Computed properties of Ca4HfSn3O12 (P-1)

This crystal was derived from CaSnO3 (Pnma) by replacing 25% of the Sn by Hf in an ordered pattern.

We optimised the atoms and lattice with plane-wave LDA in VASP, keeping the symmetry. We then ran the hybrid HSE06@PBE (GPAW) on the result. For comparison we relaxed it with the machine-learned potential SevenNet-l3i5+D3(BJ).

Computing times, on virtual CPUs of a shared server
Method | k-points | One run
LDA (VASP) | 4×3×4 | not given
HSE06@PBE (GPAW) | 2×2×2 | 3.5 min on 6 CPUs
SevenNet-l3i5+D3(BJ) | n/a | 1.7 s on 1 CPU
One run is the wall time to compute the 20-atom cell from scratch, at fixed geometry with those k-points, plus any analysis of its bands, orbitals and charges, which differs between methods.

data_Ca4HfSn3O12
_symmetry_space_group_name_H-M 'P-1'
_symmetry_Int_Tables_number 2
_cell_length_a 5.46
_cell_length_b 5.651
_cell_length_c 7.83
_cell_angle_alpha 89.77
_cell_angle_beta 89.89
_cell_angle_gamma 89.92
loop_
_atom_site_label
_atom_site_fract_x
_atom_site_fract_y
_atom_site_fract_z
O1 0.6965 0.3004 0.4469
O2 0.1975 0.2007 0.555
O3 0.1971 0.2008 0.941
O4 0.6965 0.2988 0.0596
O5 0.1042 0.4605 0.2495
O6 0.6113 0.0424 0.7505
Ca1 0.9825 0.0549 0.2494
Ca2 0.5134 0.5556 0.2507
Hf1 0 0.5 0.5
Sn1 0.5 0 0.5
Sn2 0.5 0 0
Sn3 0 0.5 0

Property | Method and value
Band gap (eV) | LDA gives 3.44, HSE06@PBE gives 5.17
Formation energy (eV/atom) | LDA gives −2.968, SevenNet-l3i5+D3(BJ) gives −2.664
Volume per atom (Å³) | LDA gives 12.08, SevenNet-l3i5+D3(BJ) gives 12.62
Bulk modulus (GPa) | SevenNet-l3i5+D3(BJ) gives 158
Harmonic-mean electron mass (m_e) | LDA gives 0.473

In LDA the gap is indirect; the valence edge is mainly O p; the conduction edge is mainly Sn s, O p and O s.

At 0 K, SevenNet-l3i5+D3(BJ) finds no imaginary vibration in a supercell of 80 atoms. Its LDA energy of mixing from CaSnO3 and CaHfO3 in the Pnma structure is −4 meV/atom.